Tetragonal Rb2NaAsBr2Cl4 from first principles

Rb2NaAsBr2Cl4 was modelled from Cs2NaAsBr6 (Fm-3m) by replacing 66.7% of the Br by Cl in an ordered pattern, then replacing Cs by Rb.

Method
r2SCAN: meta-GGA DFT (our DFT code), gave the structure
HSE06: hybrid DFT (VASP), relaxed for itself
PBEsol: plane-wave DFT (our DFT code), relaxed for itself

Computing times, on virtual CPUs of a shared AMD EPYC server
Method | k-points | One run
r2SCAN (our DFT code) | 4×4×4 | 29 s on 1 CPU
PBEsol (our DFT code) | 4×4×4 | 20 s on 1 CPU
r2SCAN+rVV10 (our DFT code) | 4×4×4 | 14 s on 1 CPU
MS-B86bl (VASP) | 4×4×4 | not given
DD-r2SCANH (VASP) | 2×2×2 | not given
HSE06 (VASP) | 2×2×2 | not given
One run is the wall time to compute the 10-atom cell from scratch, at fixed geometry with those k-points, plus any analysis of its bands, orbitals and charges, which differs between methods. One run of DD-r2SCANH (VASP) leaves out the run for its permittivity. Semilocal runs correct the energies, forces and stresses of HSE06 (VASP) for a coarse k-mesh, and a single run's time leaves them out.

A machine-learned potential finds that this structure, once disturbed, distorts and gains at least 10 meV per atom. The formation energy's elemental references include the Br2 molecule. The HSE06 k-mesh is coarse, which can put its gap about 0.05 eV off.

Structure
{"space_group": "I4/mmm (No. 139)", "abc_angstrom": [7.362, 7.362, 10.998], "angles": [90, 90, 90], "sites": [["Na", "2a", 0, 0, 0], ["As", "2b", 0, 0, 0.5], ["Cl", "8h", 0.2608, 0.2608, 0], ["Br", "4e", 0, 0, 0.2595], ["Rb", "4d", 0, 0.5, 0.25]]}

Properties
Property | r2SCAN | HSE06 | PBEsol
Band gap (eV) | 3.10 | 3.64 | 2.77
Formation energy (eV/atom) | −1.589 | −1.430 | −1.436
Volume per atom (Å³) | 29.81 | 30.37 | 29.28
Harmonic-mean electron mass (m_e) | 0.539 | 0.504 | 0.484
Harmonic-mean hole mass (m_e) | n/a | 2.20 | n/a
Long-wavelength refractive index | 1.79 | n/a | 1.86

In r2SCAN the gap is indirect; the valence edge is mainly Br p and Cl p. The hybrid DD-r2SCANH in the program VASP disagrees on the band gap, giving 4.84 eV. MS-B86bl in the program VASP disagrees on the volume per atom, giving 32.50 Å³.

Stability
At 0 K, r2SCAN finds it unstable, with imaginary vibration at the zone centre (down to 47i cm⁻¹).